Trigonal YIn2AlO6 from first principles

This crystal was modelled from ScIn2AlO6 (R3; itself made from In2O3 by substitution) by replacing Sc by Y.

How was it computed?
PBEsol: plane-wave DFT (our DFT code), gave the structure
B3LYP: hybrid DFT (VASP), at the PBEsol geometry
SevenNet-l3i5: machine-learned potential, relaxed for itself

Computing times, on virtual CPUs of a shared Intel Xeon (Granite Rapids) server
Method | k-points | One run
PBEsol (our DFT code) | 6×6×6 | 73 s on 1 CPU
r2SCAN (our DFT code) | 6×6×6 | 48 s on 1 CPU
B3LYP (VASP) | 3×3×3 | not given
SevenNet-l3i5 | n/a | under 1 s on 1 CPU
One run is the wall time to compute the 10-atom cell from scratch, at fixed geometry with those k-points, plus any analysis of its bands, orbitals and charges, which differs between methods.

Where are the atoms?
The crystal is trigonal (R3). Its primitive cell in POSCAR format:
YIn2AlO6
1.0
2.7073 1.5631 4.6328
-2.7073 1.5631 4.6328
0 -3.1262 4.6328
O Al Y In
6 1 1 2
Direct
0.0009 0.7734 0.4516
0.7734 0.4516 0.0009
0.4516 0.0009 0.7734
0.9115 0.2936 0.5424
0.5424 0.9115 0.2936
0.2936 0.5424 0.9115
0.65 0.65 0.65
0.3678 0.3678 0.3678
0.8647 0.8647 0.8647
0.1442 0.1442 0.1442

Y has 6 O at 2.18 to 2.38 Å; Al has 6 O at 1.93 to 1.97 Å; In has 6 O at 2.10 to 2.27 Å.

What is known of its stability?
At 0 K, PBEsol finds no imaginary vibration at the zone centre.

What does the calculation predict?
Property | Method and value
Band gap (eV) | PBEsol gives 2.54, B3LYP gives 4.59
Formation energy (eV/atom) | PBEsol gives −2.433, SevenNet-l3i5 gives −2.350
Volume per atom (Å³) | PBEsol gives 11.76, SevenNet-l3i5 gives 12.20
Bulk modulus (GPa) | PBEsol gives 163, SevenNet-l3i5 gives 149
Harmonic-mean electron mass (m_e) | PBEsol gives 0.302

In PBEsol the gap is indirect; the valence edge is mainly O p; the conduction edge is mainly In s and O s.